Relaxed structures: YCoGa

In YCoGa, one Ga atom in 9 was replaced by Al, In or Hg. All runs used one cell of 27 atoms, in which the atoms and the lattice relaxed.

YCoGa (P31m), relaxed in r2SCAN:
{"group": "P31m", "cell": {"a": 6.94, "c": 3.741}, "sites": [["Co", "1a", 0, 0, 0.9998], ["Co", "2b", "1/3", "2/3", 0.4999], ["Ga", "3c", 0, 0.2442, 0.4999], ["Y", "3c", 0, 0.588, 0.0002]]}

YCoGa (started in P31m), relaxed in PBEsol:
{"group": "P-62m", "cell": {"a": 6.879, "c": 3.708}, "sites": [["Co", "1a", 0, 0, 0], ["Co", "2d", "1/3", "2/3", 0.5], ["Ga", "3g", 0, 0.754, 0.5], ["Y", "3f", 0, 0.4123, 0]]}

YCoGa (P31m), relaxed in HSE06:
{"group": "P31m", "cell": {"a": 6.96, "c": 3.711}, "sites": [["Co", "1a", 0, 0, 0.9998], ["Co", "2b", "1/3", "2/3", 0.4996], ["Ga", "3c", 0, 0.2434, 0.4999], ["Y", "3c", 0, 0.5896, 0.0005]]}

Al substituting for Ga in YCoGa (P31m), 1 in 9, relaxed in r2SCAN (doubtful: the cells may differ in a second way, such as a distortion that only some of them made, so their differences needn't come from the stated change):
27
Lattice="6.898 0.0017 3.786 -3.4503 5.976 3.7909 -3.4505 -5.973 3.786" pbc="T T T"
Ga -0.814 -1.383 1.968
Ga 1.605 0.014 1.968
Al -0.778 1.347 1.99
Y -2.064 -3.576 3.773
Y 4.129 -0.001 3.773
Y -2.08 3.602 3.796
Y 1.402 -2.429 3.866
Y -2.825 -0.01 3.893
Y 1.421 2.442 3.893
Co -0.003 0.004 4.092
Co -0.052 -4.069 5.671
Co -3.521 -2.128 5.689
Co 3.55 -1.989 5.671
Ga -0.932 -1.612 5.713
Ga 1.862 0.001 5.713
Ga -0.933 1.615 5.702
Co 3.603 1.985 5.689
Co -3.511 2.087 5.678
Co -0.052 4.084 5.678
Co -0.003 0.005 7.29
Y 1.438 -2.49 7.487
Y -2.889 0.003 7.487
Y 1.442 2.504 7.487
Co 3.442 -5.961 7.562
Ga -0.803 -1.367 9.359
Ga 1.585 0.012 9.359
Ga -0.806 1.396 9.36

Al substituting for Ga in YCoGa (P31m), 1 in 9, relaxed in PBEsol (doubtful: the cells may differ in a second way, such as a distortion that only some of them made, so their differences needn't come from the stated change):
27
Lattice="6.8426 0.0021 3.7514 -3.4218 5.9267 3.7554 -3.4231 -5.9249 3.7514" pbc="T T T"
Ga -0.817 -1.39 1.942
Ga 1.612 0.012 1.942
Al -0.785 1.359 1.958
Y -2.039 -3.537 3.732
Y 4.082 -0.003 3.732
Y 1.392 -2.411 3.819
Y -2.803 -0.011 3.842
Y 1.411 2.422 3.842
Y -2.056 3.561 3.755
Co -0.002 0.003 4.023
Co -0.035 -4.014 5.621
Co -3.478 -2.072 5.636
Co 3.493 -1.977 5.621
Ga -0.92 1.593 5.648
Co -3.468 2.041 5.627
Co 3.534 1.976 5.636
Co -0.034 4.024 5.627
Ga -0.921 -1.59 5.657
Ga 1.837 0.003 5.657
Co -0.002 0.004 7.25
Y 1.427 -2.471 7.434
Y -2.869 0.002 7.439
Y 1.433 2.486 7.439
Co 3.415 -5.915 7.496
Ga -0.805 -1.377 9.284
Ga 1.596 0.009 9.284
Ga -0.808 1.399 9.286

Al substituting for Ga in YCoGa (P31m), 1 in 9, relaxed in HSE06 (doubtful: the cells may differ in a second way, such as a distortion that only some of them made, so their differences needn't come from the stated change):
27
Lattice="6.9063 0.0084 3.7756 -3.4481 5.9723 3.7796 -3.4604 -5.9768 3.7756" pbc="T T T"
Co -0.009 0.015 0.023
Ga -0.809 -1.38 2.027
Ga 1.6 0.01 2.027
Al -0.779 1.349 2.044
Y -2.094 -3.62 3.83
Y 4.182 0.004 3.83
Y -2.101 3.64 3.846
Y 1.41 -2.443 3.854
Y -2.843 -0.007 3.87
Y 1.428 2.459 3.87
Co -0.003 0.005 4.099
Co -0.055 -4.205 5.653
Co -3.644 -2.195 5.671
Co 3.669 -2.055 5.653
Ga -0.936 -1.621 5.681
Ga 1.872 0 5.681
Ga -0.936 1.622 5.671
Co -3.631 2.141 5.658
Co 3.723 2.059 5.671
Co -0.039 4.215 5.658
Co -0.004 0.007 7.242
Y 1.433 -2.483 7.396
Y -2.878 0.001 7.397
Y 1.438 2.493 7.397
Ga -0.79 -1.344 9.295
Ga 1.559 0.012 9.295
Ga -0.791 1.37 9.296

In substituting for Ga in YCoGa (P31m), 1 in 9, relaxed in r2SCAN (doubtful: the cells may differ in a second way, such as a distortion that only some of them made, so their differences needn't come from the stated change):
27
Lattice="6.939 -0.0163 3.7899 -3.4829 6.0325 3.7886 -3.4554 -6.0175 3.7899" pbc="T T T"
In -0.827 1.432 1.746
Ga -0.798 -1.423 1.788
Ga 1.632 -0.021 1.788
Y -1.958 -3.482 3.692
Y 3.994 -0.045 3.692
Y -2.056 3.561 3.72
Y 1.403 -2.431 3.798
Co 0.043 -0.075 3.814
Y -2.78 -0.004 3.797
Y 1.393 2.406 3.797
Co -0.031 -3.939 5.7
Co -3.35 -1.956 5.679
Co 3.427 -1.942 5.7
Ga -5.042 0.034 5.714
Co 3.369 1.923 5.679
Co -3.34 2.017 5.668
Co -0.077 3.901 5.668
Ga 2.491 4.383 5.714
Ga 2.537 -4.394 5.764
Ga -0.821 -1.398 5.762
Ga 1.622 0.012 5.762
Ga -0.804 1.392 5.755
Y 1.371 -2.374 7.643
Y -2.81 0.008 7.671
Y 1.398 2.438 7.671
Co -0.008 0.014 7.905
Co 0.031 -0.053 11.021

In substituting for Ga in YCoGa (P31m), 1 in 9, relaxed in PBEsol (doubtful: the cells may differ in a second way, such as a distortion that only some of them made, so their differences needn't come from the stated change):
27
Lattice="6.8842 -0.0116 3.7509 -3.4519 5.9788 3.7503 -3.432 -5.9677 3.7509" pbc="T T T"
In -0.825 1.429 1.742
Ga -0.803 -1.427 1.777
Ga 1.637 -0.018 1.777
Y -1.945 -3.451 3.671
Y 3.961 -0.041 3.671
Y -2.033 3.521 3.698
Y 1.399 -2.423 3.753
Co 0.043 -0.075 3.775
Y -2.773 -0.005 3.751
Y 1.391 2.399 3.751
Co -0.029 -3.927 5.643
Co -3.35 -1.939 5.623
Co 3.415 -1.938 5.643
Co 3.354 1.932 5.623
Co -3.344 2.001 5.612
Co -0.061 3.896 5.612
Ga 2.521 -4.366 5.701
Ga -0.825 -1.403 5.696
Ga -5.013 0.029 5.652
Ga 1.628 0.013 5.696
Ga -0.807 1.398 5.682
Ga 2.481 4.356 5.652
Y 1.363 -2.36 7.552
Y -2.792 0.01 7.581
Y 1.387 2.423 7.581
Co -0.009 0.016 7.795
Co 0.032 -0.055 10.94

In substituting for Ga in YCoGa (P31m), 1 in 9, relaxed in HSE06 (doubtful: the cells may differ in a second way, such as a distortion that only some of them made, so their differences needn't come from the stated change):
27
Lattice="6.9347 -0.0143 3.787 -3.4787 6.0253 3.785 -3.455 -6.0128 3.787" pbc="T T T"
Ga -0.778 -1.405 1.746
Ga 1.606 -0.029 1.746
In -0.809 1.401 1.716
Y -1.968 -3.487 3.614
Y 4.004 -0.039 3.614
Y -2.06 3.568 3.636
Co 0.04 -0.069 3.832
Y 1.381 -2.391 3.859
Y -2.731 0.002 3.866
Y 1.364 2.366 3.866
Ga 2.539 -4.398 5.742
Co -0.165 -3.86 5.693
Co -3.23 -2.031 5.672
Co 3.426 -1.787 5.693
Ga -5.039 0.032 5.696
Co 3.373 1.782 5.672
Co -3.218 2.094 5.662
Co -0.204 3.834 5.662
Ga 2.491 4.38 5.696
Ga -0.811 -1.391 5.815
Ga 1.61 0.007 5.815
Ga -0.799 1.383 5.819
Y 1.383 -2.396 7.634
Y -2.827 0.009 7.659
Y 1.406 2.452 7.659
Co -0.004 0.007 7.904
Co 0.033 -0.057 11.003

Hg substituting for Ga in YCoGa (P31m), 1 in 9, relaxed in r2SCAN (doubtful: the cells may differ in a second way, such as a distortion that only some of them made, so their differences needn't come from the stated change):
27
Lattice="6.9431 -0.0107 3.7829 -3.4785 6.025 3.7786 -3.4623 -6.0183 3.7829" pbc="T T T"
Ga -0.799 -1.43 1.971
Ga 1.638 -0.023 1.971
Hg -0.849 1.471 1.969
Y -2.048 -3.607 3.752
Y 4.148 -0.03 3.752
Y -2.106 3.647 3.773
Y 1.431 -2.478 3.87
Y -2.82 -0.009 3.873
Y 1.418 2.438 3.873
Co 0.059 -0.103 4.114
Co -0.042 -4.092 5.698
Co -3.48 -1.964 5.652
Co 3.565 -2.009 5.698
Ga -0.949 -1.614 5.714
Ga 1.873 0.015 5.714
Ga -0.923 1.599 5.69
Co 3.441 2.032 5.652
Co -3.485 2.084 5.658
Co -0.062 4.06 5.658
Co -0.005 0.008 7.305
Y 1.429 -2.475 7.471
Y -2.905 0.012 7.499
Y 1.443 2.522 7.499
Ga -0.824 -1.411 9.338
Ga 1.634 0.008 9.338
Ga -0.798 1.383 9.361
Co 0.049 -0.085 11.286

Hg substituting for Ga in YCoGa (P31m), 1 in 9, relaxed in PBEsol (doubtful: the cells may differ in a second way, such as a distortion that only some of them made, so their differences needn't come from the stated change):
27
Lattice="6.9119 -0.0183 3.7119 -3.4698 6.0098 3.7081 -3.4401 -5.995 3.7119" pbc="T T T"
Ga -0.819 -1.461 1.876
Ga 1.674 -0.021 1.876
Hg -0.86 1.49 1.855
Y -1.998 -3.537 3.689
Y 1.436 -2.486 3.75
Y -2.824 -0.001 3.742
Y 4.062 -0.038 3.689
Y 1.413 2.445 3.742
Y -2.069 3.584 3.702
Co 0.061 -0.106 3.859
Co -3.433 -1.915 5.55
Co 3.375 2.016 5.55
Co -0.002 -4.024 5.594
Co 3.485 -2.01 5.594
Ga -0.894 -1.524 5.6
Ga 1.766 0.012 5.6
Ga -0.875 1.516 5.577
Co -3.445 2.03 5.552
Co -0.035 3.998 5.552
Y 1.411 -2.445 7.387
Y -2.872 0.015 7.412
Co -0.01 0.017 7.362
Y 1.423 2.495 7.412
Ga -0.866 -1.476 9.225
Ga 1.711 0.012 9.225
Ga -0.845 1.463 9.264
Co 0.055 -0.096 11.042

Hg substituting for Ga in YCoGa (P31m), 1 in 9, relaxed in HSE06 (doubtful: the cells may differ in a second way, such as a distortion that only some of them made, so their differences needn't come from the stated change):
27
Lattice="6.9533 0.008 3.782 -3.4651 6.0018 3.7734 -3.4836 -6.0178 3.782" pbc="T T T"
Ga -0.795 -1.418 2.015
Ga 1.626 -0.021 2.015
Hg -0.843 1.461 2.035
Y -2.081 -3.655 3.816
Y 4.206 -0.025 3.816
Y -2.111 3.657 3.796
Y 1.433 -2.481 3.866
Y -2.847 -0.026 3.878
Y 1.446 2.452 3.878
Co 0.059 -0.103 4.133
Co -3.515 -1.974 5.643
Co 3.467 2.057 5.643
Co -3.616 2.154 5.638
Co -0.057 4.209 5.638
Co -0.052 -4.234 5.7
Co 3.692 -2.072 5.7
Ga -0.934 -1.627 5.703
Ga 1.876 -0.005 5.703
Ga -0.93 1.61 5.657
Co -0.002 0.003 7.286
Y 1.434 -2.483 7.438
Y -2.868 0.019 7.414
Y 1.418 2.493 7.414
Ga -0.803 -1.387 9.303
Ga 1.602 0.002 9.303
Ga -0.783 1.356 9.328
Co 0.04 -0.07 11.296
